Relaxed structures from a DFT study of Sn on Ge's site in GeO2 (P3121)

They can include metastable forms and reference structures, such as a clean host or a free molecule. Learned potentials proposed many of the starting structures, and made any amorphous part.

A periodic cell (24 Ge and 48 O atoms), relaxed in DD-RSH-CAM:
72
Lattice="-4.9875 -8.6387 0 -9.9751 0 0 0 0 -11.3487" pbc="T T T"
O -9.237 -4.763 -10.814
O -4.276 -4.773 -10.82
O -1.782 -0.452 -10.837
O -6.742 -0.44 -10.822
O -13.699 -7.342 -10.022
O -8.714 -7.34 -10.016
O -11.19 -3.008 -10.016
O -6.216 -3.008 -10.013
Ge -12.696 -8.621 -9.477
Ge -7.714 -8.624 -9.479
Ge -10.197 -4.292 -9.469
Ge -5.223 -4.292 -9.468
O -11.198 -5.568 -8.917
O -6.229 -5.559 -8.907
O -8.704 -1.261 -8.921
O -3.724 -1.255 -8.908
O -6.715 -8.16 -8.16
O -11.721 -8.152 -8.142
O -9.217 -3.838 -8.134
O -4.225 -3.844 -8.143
Ge -11.116 -6.65 -7.585
Ge -6.129 -6.656 -7.589
Ge -8.612 -2.333 -7.582
Ge -3.625 -2.341 -7.581
O -9.511 -6.884 -7.03
O -4.521 -6.884 -7.043
O -7.002 -2.553 -7.034
O -2.013 -2.56 -7.042
O -7.015 -6.07 -6.238
O -12.005 -6.047 -6.241
O -4.503 -1.751 -6.226
O -9.493 -1.744 -6.233
Ge -8.621 -6.288 -5.687
Ge -3.638 -6.282 -5.7
Ge -11.105 -1.965 -5.693
Ge -6.114 -1.964 -5.685
O -9.216 -4.783 -5.125
O -4.247 -4.782 -5.138
O -6.707 -0.455 -5.127
O -1.735 -0.462 -5.136
O -13.7 -7.372 -4.373
O -8.71 -7.372 -4.357
O -11.199 -3.044 -4.361
O -6.218 -3.044 -4.352
Ge -12.695 -8.638 -3.806
Ge -10.202 -4.317 -3.798
Ge -5.22 -4.323 -3.799
Ge -2.721 -0.01 -3.804
O -11.201 -5.598 -3.255
O -6.217 -5.604 -3.255
O -8.701 -1.287 -3.267
O -3.716 -1.292 -3.256
O -6.754 -8.177 -2.455
O -4.251 -3.859 -2.459
O -9.243 -3.848 -2.451
O -11.752 -8.163 -2.45
Ge -11.139 -6.659 -1.905
Ge -6.147 -6.67 -1.909
Ge -3.641 -2.356 -1.907
Ge -8.632 -2.34 -1.911
O -2.037 -2.591 -1.351
O -9.539 -6.895 -1.338
O -4.547 -6.905 -1.348
O -7.029 -2.57 -1.348
O -12.034 -6.031 -0.58
O -7.041 -6.047 -0.582
O -9.527 -1.71 -0.586
O -4.526 -1.736 -0.57
Ge -8.64 -6.273 -0.013
Ge -3.66 -6.276 -0.02
Ge -6.139 -1.95 -0.016
Ge -1.152 -1.953 -0.023
